Zn2SnGeAs4 (Pc)

Zn2SnGeAs4 was built from ZnSnAs2 (I-42d) by making a 2 + 2 superlattice of Sn and Ge (100) planes.

Method
HSE06: hybrid DFT (VASP), gave the structure
r2SCAN: meta-GGA DFT (VASP), relaxed for itself

Computing times, on virtual CPUs of a shared Intel Xeon server
Method | k-points | One run
HSE06 (VASP) | 2×2×2 | 4.9 min on 16 CPUs
r2SCAN (VASP) | 4×4×3 | 4.2 min on 12 CPUs
SCAN+rVV10 (VASP) | 4×4×3 | 7.5 min on 8 CPUs
HSE12 (VASP) | 2×2×2 | 5.1 min on 12 CPUs
evGW@r2SCAN (VASP) | 2×2×1 | 28 min on 16 CPUs
One run is the wall time to compute the 16-atom cell from scratch, at fixed geometry with those k-points, plus any analysis of its bands, orbitals and charges, which differs between methods. Semilocal runs correct the energies, forces and stresses of HSE06 (VASP) for a coarse k-mesh, and a single run's time leaves them out.

The HSE06 k-mesh is coarse, which can put its gap about 0.05 eV off.

Structure
The crystal is monoclinic (Pc). Its primitive cell in extended XYZ format, in Å:
16
Lattice="2.3371 -6.6567 0 -7.0629 -0.0274 0 0 0 -8.1907" pbc="T T T"
Zn -3.524 -0.015 -6.11
Zn 1.164 -3.327 -2.079
Zn 2.332 -6.656 -8.159
Zn -2.355 -3.343 -4.128
As -2.388 -5.931 -8.108
As -0.023 -2.466 -4.117
As 1.145 -5.795 -6.122
As -3.557 -2.602 -2.131
As -2.441 -5.804 -4.19
As 0.099 -2.488 -8.162
As -3.609 -2.476 -6.049
As 1.267 -5.817 -2.077
Ge -5.897 -3.339 -6.106
Ge -4.728 -6.667 -4.132
Sn -3.53 -0.024 -2.089
Sn -2.362 -3.352 -8.15

Properties
Band gap (eV): HSE06 gives 0.72, r2SCAN gives 0.28
Formation energy (eV/atom): HSE06 gives −0.251, r2SCAN gives −0.237
Volume per atom (Å³): HSE06 gives 24.10, r2SCAN gives 23.94

In HSE06 the valence edge is mainly As p; the conduction edge is mainly As s, Ge s and Zn s. evGW@r2SCAN tends to overestimate gaps. The self-consistent evGW@r2SCAN in the program VASP gives a band gap of 0.78 eV. The hybrid HSE12 in the program VASP disagrees on the band gap, giving 1.00 eV. Local-orbital PBEsol in the program GPAW disagrees on the band gap, giving 0.00 eV.

Stability
At 0 K, the machine-learned potential PET-OMAD-S finds no imaginary vibration at the zone centre.